Relaxed structures: Li2NiIn

The amount of Co in Li2NiIn was varied, by putting it in place of one Ni atom in cells of 32 and 16 atoms. In each cell the atoms and the lattice relaxed.

Li2NiIn (F-43m), relaxed in LDA (GPAW):
{"group": "F-43m", "cell": {"a": 6.026}, "sites": [["In", "4c", 0.25, 0.25, 0.25], ["Li", "4b", 0, 0, 0.5], ["Li", "4d", 0.25, 0.25, 0.75], ["Ni", "4a", 0, 0, 0]]}

Co substituting for Ni in Li2NiIn (F-43m), 12.5% Co, spin-polarized, relaxed in r2SCAN (VASP):
{"group": "F-43m", "cell": {"a": 12.346}, "sites": [["Co", "4a", 0, 0, 0], ["In", "16e", 0.1251, 0.1251, 0.6251], ["In", "16e", 0.1264, 0.1264, 0.1264], ["Li", "4c", 0.25, 0.25, 0.25], ["Li", "4d", 0.25, 0.25, 0.75], ["Li", "16e", 0.125, 0.125, 0.375], ["Li", "16e", 0.1256, 0.1256, 0.8744], ["Li", "24f", 0, 0, 0.2506], ["Ni", "4b", 0, 0, 0.5], ["Ni", "24g", 0.0001, 0.25, 0.75]]}

Co substituting for Ni in Li2NiIn (F-43m), 12.5% Co, spin-polarized, relaxed in PBEsol (VASP):
{"group": "F-43m", "cell": {"a": 12.233}, "sites": [["Co", "4a", 0, 0, 0], ["In", "16e", 0.1237, 0.1237, 0.1237], ["In", "16e", 0.1252, 0.1252, 0.6252], ["Li", "4c", 0.25, 0.25, 0.25], ["Li", "4d", 0.25, 0.25, 0.75], ["Li", "16e", 0.1251, 0.1251, 0.3749], ["Li", "16e", 0.1254, 0.1254, 0.8746], ["Li", "24f", 0, 0, 0.2502], ["Ni", "4b", 0, 0, 0.5], ["Ni", "24g", 0.0002, 0.25, 0.25]]}

Co substituting for Ni in Li2NiIn (F-43m), 25% Co, spin-polarized, relaxed in r2SCAN (VASP) (doubtful):
{"group": "P-43m", "cell": {"a": 6.183}, "sites": [["Co", "1a", 0, 0, 0], ["In", "4e", 0.252, 0.252, 0.252], ["Li", "1b", 0.5, 0.5, 0.5], ["Li", "3d", 0, 0, 0.5], ["Li", "4e", 0.2532, 0.2532, 0.7468], ["Ni", "3c", 0, 0.5, 0.5]]}

Co substituting for Ni in Li2NiIn (F-43m), 25% Co, spin-polarized, relaxed in PBEsol (VASP):
{"group": "P-43m", "cell": {"a": 6.12}, "sites": [["Co", "1a", 0, 0, 0], ["In", "4e", 0.2482, 0.2482, 0.2482], ["Li", "1b", 0.5, 0.5, 0.5], ["Li", "3d", 0, 0, 0.5], ["Li", "4e", 0.2513, 0.2513, 0.7487], ["Ni", "3c", 0, 0.5, 0.5]]}

Co substituting for Ni in Li2NiIn (F-43m), 25% Co, spin-polarized, relaxed in LDA (Quantum ESPRESSO):
{"group": "P-43m", "cell": {"a": 6.003}, "sites": [["Co", "1a", 0, 0, 0], ["In", "4e", 0.2478, 0.2478, 0.2478], ["Li", "1b", 0.5, 0.5, 0.5], ["Li", "3d", 0, 0, 0.5], ["Li", "4e", 0.2516, 0.2516, 0.7484], ["Ni", "3c", 0, 0.5, 0.5]]}
